Relaxed structures: MgMnPt2

In MgMnPt2, one Mn atom in 8 was replaced by Fe, Zn or Mo. All runs used one cell of 32 atoms, in which the atoms and the lattice relaxed.

MgMnPt2 (P4/mmm), spin-polarized, not the ground state, relaxed in PBEsol:
{"group": "P4/mmm", "cell": {"a": 4.105, "c": 3.514}, "sites": [["Mg", "1a", 0, 0, 0], ["Mn", "1c", 0.5, 0.5, 0], ["Pt", "2e", 0, 0.5, 0.5]]}

Fe substituting for Mn in MgMnPt2 (P4/mmm), 1 in 8, spin-polarized, not the ground state, relaxed in PBEsol:
{"group": "I4/mmm", "cell": {"a": 8.186, "c": 14.096}, "sites": [["Fe", "2b", 0, 0, 0.5], ["Mg", "8f", 0.25, 0.25, 0.25], ["Mg", "8h", 0.2497, 0.2497, 0], ["Mn", "2a", 0, 0, 0], ["Mn", "4c", 0, 0.5, 0], ["Mn", "4d", 0, 0.5, 0.25], ["Mn", "4e", 0, 0, 0.2497], ["Pt", "16n", 0, 0.2485, 0.3764], ["Pt", "16n", 0, 0.2503, 0.125]]}

Zn substituting for Mn in MgMnPt2 (P4/mmm), 1 in 8, spin-polarized, not the ground state, relaxed in PBEsol:
{"group": "I4/mmm", "cell": {"a": 8.188, "c": 14.098}, "sites": [["Mg", "8f", 0.25, 0.25, 0.25], ["Mg", "8h", 0.2485, 0.2485, 0.5], ["Mn", "2a", 0, 0, 0], ["Mn", "4c", 0, 0.5, 0], ["Mn", "4d", 0, 0.5, 0.25], ["Mn", "4e", 0, 0, 0.2493], ["Pt", "16n", 0, 0.2497, 0.1244], ["Pt", "16n", 0, 0.2502, 0.3745], ["Zn", "2b", 0, 0, 0.5]]}

Mo substituting for Mn in MgMnPt2 (P4/mmm), 1 in 8, spin-polarized, not the ground state, relaxed in PBEsol:
{"group": "I4/mmm", "cell": {"a": 8.192, "c": 14.195}, "sites": [["Mg", "8f", 0.25, 0.25, 0.25], ["Mg", "8h", 0.246, 0.246, 0.5], ["Mn", "2b", 0, 0, 0.5], ["Mn", "4c", 0, 0.5, 0], ["Mn", "4d", 0, 0.5, 0.25], ["Mn", "4e", 0, 0, 0.2498], ["Mo", "2a", 0, 0, 0], ["Pt", "16n", 0, 0.2502, 0.374], ["Pt", "16n", 0, 0.2511, 0.1232]]}
